Relaxed structures: LiSr2InSb2

Shear strain was applied to LiSr2InSb2 between [010] and [001]. The strain is the decrease of the right angle between them, in hundredths of a radian. Indices refer to the conventional cell of the ordered crystal (Pmn21). Only the atoms relaxed in the strained cells.

LiSr2InSb2 (Pmn21), +0.75% shear strain between [010] and [001], relaxed in PBE (VASP):
{"group": "Pm", "cell": {"a": 7.847, "b": 4.688, "c": 10.115, "beta": 90.43}, "sites": [["In", "1a", 0.4105, 0, 0.571], ["In", "1b", 0.5885, 0.5, 0.0712], ["Li", "1a", 0.8624, 0, 0.964], ["Li", "1b", 0.1379, 0.5, 0.4638], ["Sb", "1a", 0.0191, 0, 0.6009], ["Sb", "1a", 0.5195, 0, 0.8752], ["Sb", "1b", 0.4808, 0.5, 0.3755], ["Sb", "1b", 0.9808, 0.5, 0.1006], ["Sr", "1a", 0.2808, 0, 0.1738], ["Sr", "1a", 0.7845, 0, 0.3142], ["Sr", "1b", 0.2155, 0.5, 0.8151], ["Sr", "1b", 0.7197, 0.5, 0.6746]]}

LiSr2InSb2 (Pmn21), +1.5% shear strain between [010] and [001], relaxed in PBE (VASP):
{"group": "Pm", "cell": {"a": 7.847, "b": 4.688, "c": 10.115, "beta": 90.86}, "sites": [["In", "1a", 0.4099, 0, 0.5709], ["In", "1b", 0.588, 0.5, 0.0713], ["Li", "1a", 0.8625, 0, 0.9642], ["Li", "1b", 0.138, 0.5, 0.4636], ["Sb", "1a", 0.019, 0, 0.601], ["Sb", "1a", 0.5197, 0, 0.875], ["Sb", "1b", 0.4811, 0.5, 0.3756], ["Sb", "1b", 0.9807, 0.5, 0.1006], ["Sr", "1a", 0.281, 0, 0.1734], ["Sr", "1a", 0.7845, 0, 0.3138], ["Sr", "1b", 0.2155, 0.5, 0.8156], ["Sr", "1b", 0.7199, 0.5, 0.6749]]}

LiSr2InSb2 (Pmn21), +2.25% shear strain between [010] and [001], relaxed in PBE (VASP):
{"group": "Pm", "cell": {"a": 7.848, "b": 4.688, "c": 10.115, "beta": 91.29}, "sites": [["In", "1a", 0.4094, 0, 0.5708], ["In", "1b", 0.5876, 0.5, 0.0714], ["Li", "1a", 0.8627, 0, 0.9642], ["Li", "1b", 0.1381, 0.5, 0.4635], ["Sb", "1a", 0.0189, 0, 0.6012], ["Sb", "1a", 0.5199, 0, 0.8748], ["Sb", "1b", 0.4813, 0.5, 0.3759], ["Sb", "1b", 0.9806, 0.5, 0.1004], ["Sr", "1a", 0.2813, 0, 0.173], ["Sr", "1a", 0.7846, 0, 0.3133], ["Sr", "1b", 0.2155, 0.5, 0.816], ["Sr", "1b", 0.7201, 0.5, 0.6755]]}
